Relaxed structures: TiAu2

In TiAu2, every Ti atom was replaced by Al, V, Mn or Hf. Each began in the structure of TiAu2, and the atoms and the lattice relaxed within its symmetry.

TiAu2 (I4/mmm), spin-polarized, relaxed in LDA (VASP):
{"group": "I4/mmm", "cell": {"a": 3.391, "c": 8.386}, "sites": [["Au", "4e", 0, 0, 0.3348], ["Ti", "2a", 0, 0, 0]]}

TiAu2 (I4/mmm), spin-polarized, relaxed in SCAN+rVV10 (VASP):
{"group": "I4/mmm", "cell": {"a": 3.411, "c": 8.409}, "sites": [["Au", "4e", 0, 0, 0.3348], ["Ti", "2a", 0, 0, 0]]}

AlAu2 (I4/mmm), relaxed in SCAN+rVV10 (VASP):
{"group": "I4/mmm", "cell": {"a": 3.314, "c": 8.617}, "sites": [["Al", "2a", 0, 0, 0], ["Au", "4e", 0, 0, 0.3433]]}

VAu2 (I4/mmm), spin-polarized, not the ground state, relaxed in PBEsol (our DFT code):
{"group": "I4/mmm", "cell": {"a": 3.366, "c": 8.438}, "sites": [["Au", "4e", 0, 0, 0.3371], ["V", "2a", 0, 0, 0]]}

VAu2 (I4/mmm), spin-polarized, not the ground state, relaxed in LDA (VASP):
{"group": "I4/mmm", "cell": {"a": 3.349, "c": 8.305}, "sites": [["Au", "4e", 0, 0, 0.3365], ["V", "2a", 0, 0, 0]]}

VAu2 (I4/mmm), spin-polarized, not the ground state, relaxed in SCAN+rVV10 (VASP):
{"group": "I4/mmm", "cell": {"a": 3.367, "c": 8.536}, "sites": [["Au", "4e", 0, 0, 0.3383], ["V", "2a", 0, 0, 0]]}

VAu2 (I4/mmm), spin-polarized, not the ground state, relaxed in HISS (our DFT code) (doubtful):
{"group": "I4/mmm", "cell": {"a": 3.437, "c": 8.915}, "sites": [["Au", "4e", 0, 0, 0.339], ["V", "2a", 0, 0, 0]]}

VAu2 (I4/mmm), spin-polarized, not the ground state, relaxed in HSE06 (our DFT code):
{"group": "I4/mmm", "cell": {"a": 3.419, "c": 8.841}, "sites": [["Au", "4e", 0, 0, 0.339], ["V", "2a", 0, 0, 0]]}

MnAu2 (I4/mmm), spin-polarized, relaxed in SCAN+rVV10 (VASP):
{"group": "I4/mmm", "cell": {"a": 3.362, "c": 8.577}, "sites": [["Au", "4e", 0, 0, 0.339], ["Mn", "2a", 0, 0, 0]]}

HfAu2 (I4/mmm), relaxed in SCAN+rVV10 (VASP):
{"group": "I4/mmm", "cell": {"a": 3.523, "c": 8.54}, "sites": [["Au", "4e", 0, 0, 0.333], ["Hf", "2a", 0, 0, 0]]}

HfAu2 (I4/mmm), relaxed in HSE06 (our DFT code):
{"group": "I4/mmm", "cell": {"a": 3.557, "c": 8.718}, "sites": [["Au", "4e", 0, 0, 0.3321], ["Hf", "2a", 0, 0, 0]]}

HfAu2 (I4/mmm), held on the lattice of TiAu2, relaxed in r2SCAN (our DFT code):
{"group": "I4/mmm", "cell": {"a": 3.434, "c": 8.583}, "sites": [["Au", "4e", 0, 0, 0.3319], ["Hf", "2a", 0, 0, 0]]}

HfAu2 (I4/mmm), held on the lattice of TiAu2, relaxed in PBEsol (our DFT code):
{"group": "I4/mmm", "cell": {"a": 3.415, "c": 8.459}, "sites": [["Au", "4e", 0, 0, 0.3317], ["Hf", "2a", 0, 0, 0]]}

HfAu2 (I4/mmm), held on the lattice of TiAu2, relaxed in LDA (VASP):
{"group": "I4/mmm", "cell": {"a": 3.391, "c": 8.386}, "sites": [["Au", "4e", 0, 0, 0.3318], ["Hf", "2a", 0, 0, 0]]}

HfAu2 (I4/mmm), held on the lattice of TiAu2, relaxed in SCAN+rVV10 (VASP):
{"group": "I4/mmm", "cell": {"a": 3.411, "c": 8.41}, "sites": [["Au", "4e", 0, 0, 0.332], ["Hf", "2a", 0, 0, 0]]}

HfAu2 (I4/mmm), held on the lattice of TiAu2, relaxed in HSE06 (our DFT code):
{"group": "I4/mmm", "cell": {"a": 3.426, "c": 8.65}, "sites": [["Au", "4e", 0, 0, 0.3314], ["Hf", "2a", 0, 0, 0]]}
